Relaxed structures: PrCoGe

Films of PrCoGe with (100) faces were cut to different thicknesses. Each has the bulk's composition, and bare surfaces. The in-plane lattice was held at the bulk's, and all atoms relaxed.

PrCoGe (P4/nmm), spin-polarized, relaxed in PBEsol:
{"group": "P4/nmm", "origin": 2, "cell": {"a": 4.041, "c": 6.716}, "sites": [["Co", "2a", 0.25, 0.75, 0], ["Ge", "2c", 0.25, 0.25, 0.1906], ["Pr", "2c", 0.25, 0.25, 0.6819]]}

The (100) surface of PrCoGe (P4/nmm), 4.1 Å film, spin-polarized, relaxed in PBEsol:
6
Lattice="4.039 0 0 0 6.719 0 0 0 15.0356" pbc="T T F"
Ge 0 1.338 6.378
Pr 0 4.879 6.512
Co 2.02 0.248 6.785
Co 0 6.471 8.25
Pr 2.02 1.84 8.523
Ge 2.02 5.381 8.658

The (100) surface of PrCoGe (P4/nmm), 6.1 Å film, spin-polarized, relaxed in PBEsol:
9
Lattice="4.039 0 0 0 6.719 0 0 0 17.0712" pbc="T T F"
Pr 0 4.901 6.31
Ge 0 1.196 6.481
Co 2.02 0.038 6.835
Pr 2.02 2.066 8.536
Ge 2.02 5.16 8.536
Co 0 6.524 8.536
Co 2.02 0.038 10.236
Ge 0 1.196 10.59
Pr 0 4.901 10.761
